Relaxed structures: InP

In InP, one P atom in 27 was replaced by As, Sn or Te. All runs used one cell of 54 atoms, in which the atoms and the lattice relaxed.

As substituting for P in InP (Fm-3m), 1 in 27, relaxed in r2SCAN (our DFT code):
{"group": "Fm-3m", "cell": {"a": 16.509}, "sites": [["As", "4b", 0, 0, 0.5], ["In", "4a", 0, 0, 0], ["In", "24e", 0, 0, 0.3299], ["In", "32f", 0.1666, 0.1666, 0.3334], ["In", "48h", 0, 0.1668, 0.1668], ["P", "24e", 0, 0, 0.166], ["P", "32f", 0.1667, 0.1667, 0.1667], ["P", "48i", 0, 0.1667, 0.3333]]}

As substituting for P in InP (Fm-3m), 1 in 27, relaxed in PBEsol (our DFT code):
{"group": "Fm-3m", "cell": {"a": 16.401}, "sites": [["As", "4b", 0, 0, 0.5], ["In", "4a", 0, 0, 0], ["In", "24e", 0, 0, 0.3296], ["In", "32f", 0.1667, 0.1667, 0.3333], ["In", "48h", 0, 0.1667, 0.1667], ["P", "24e", 0, 0, 0.1659], ["P", "32f", 0.1667, 0.1667, 0.1667], ["P", "48i", 0, 0.1667, 0.3333]]}

As substituting for P in InP (Fm-3m), 1 in 27, relaxed in GAM (VASP):
{"group": "Fm-3m", "cell": {"a": 16.779}, "sites": [["As", "4b", 0, 0, 0.5], ["In", "4a", 0, 0, 0], ["In", "24e", 0, 0, 0.327], ["In", "32f", 0.1667, 0.1667, 0.3333], ["In", "48h", 0, 0.1669, 0.1669], ["P", "24e", 0, 0, 0.1662], ["P", "32f", 0.1666, 0.1666, 0.1666], ["P", "48i", 0, 0.1668, 0.3332]]}

Sn substituting for P in InP (Fm-3m), 1 in 27, relaxed in r2SCAN (our DFT code):
{"group": "Fm-3m", "cell": {"a": 16.561}, "sites": [["In", "4a", 0, 0, 0], ["In", "24e", 0, 0, 0.3212], ["In", "32f", 0.1668, 0.1668, 0.3332], ["In", "48h", 0, 0.1666, 0.1666], ["P", "24e", 0, 0, 0.1637], ["P", "32f", 0.1668, 0.1668, 0.1668], ["P", "48i", 0, 0.1665, 0.3335], ["Sn", "4b", 0, 0, 0.5]]}

Sn substituting for P in InP (Fm-3m), 1 in 27, relaxed in PBEsol (our DFT code):
{"group": "Fm-3m", "cell": {"a": 16.448}, "sites": [["In", "4a", 0, 0, 0], ["In", "24e", 0, 0, 0.3212], ["In", "32f", 0.1667, 0.1667, 0.3333], ["In", "48h", 0, 0.1666, 0.1666], ["P", "24e", 0, 0, 0.1634], ["P", "32f", 0.167, 0.167, 0.167], ["P", "48i", 0, 0.1664, 0.3336], ["Sn", "4b", 0, 0, 0.5]]}

Sn substituting for P in InP (Fm-3m), 1 in 27, relaxed in GAM (VASP):
{"group": "Fm-3m", "cell": {"a": 16.845}, "sites": [["In", "4a", 0, 0, 0], ["In", "24e", 0, 0, 0.3168], ["In", "32f", 0.1668, 0.1668, 0.3332], ["In", "48h", 0, 0.1666, 0.1666], ["P", "24e", 0, 0, 0.1633], ["P", "32f", 0.1666, 0.1666, 0.1666], ["P", "48i", 0, 0.1658, 0.3342], ["Sn", "4b", 0, 0, 0.5]]}

Te substituting for P in InP (Fm-3m), 1 in 27, relaxed in r2SCAN (our DFT code):
{"group": "Fm-3m", "cell": {"a": 16.567}, "sites": [["In", "4a", 0, 0, 0], ["In", "24e", 0, 0, 0.3224], ["In", "32f", 0.1666, 0.1666, 0.3334], ["In", "48h", 0, 0.1671, 0.1671], ["P", "24e", 0, 0, 0.1637], ["P", "32f", 0.1666, 0.1666, 0.1666], ["P", "48i", 0, 0.1666, 0.3334], ["Te", "4b", 0, 0, 0.5]]}

Te substituting for P in InP (Fm-3m), 1 in 27, relaxed in PBEsol (our DFT code):
{"group": "Fm-3m", "cell": {"a": 16.455}, "sites": [["In", "4a", 0, 0, 0], ["In", "24e", 0, 0, 0.3224], ["In", "32f", 0.1666, 0.1666, 0.3333], ["In", "48h", 0, 0.1671, 0.1671], ["P", "24e", 0, 0, 0.1634], ["P", "32f", 0.1666, 0.1666, 0.1666], ["P", "48i", 0, 0.1665, 0.3335], ["Te", "4b", 0, 0, 0.5]]}

Te substituting for P in InP (Fm-3m), 1 in 27, relaxed in GAM (VASP):
{"group": "Fm-3m", "cell": {"a": 16.841}, "sites": [["In", "4a", 0, 0, 0], ["In", "24e", 0, 0, 0.3205], ["In", "32f", 0.1665, 0.1665, 0.3335], ["In", "48h", 0, 0.1675, 0.1675], ["P", "24e", 0, 0, 0.1644], ["P", "32f", 0.1665, 0.1665, 0.1665], ["P", "48i", 0, 0.1668, 0.3332], ["Te", "4b", 0, 0, 0.5]]}
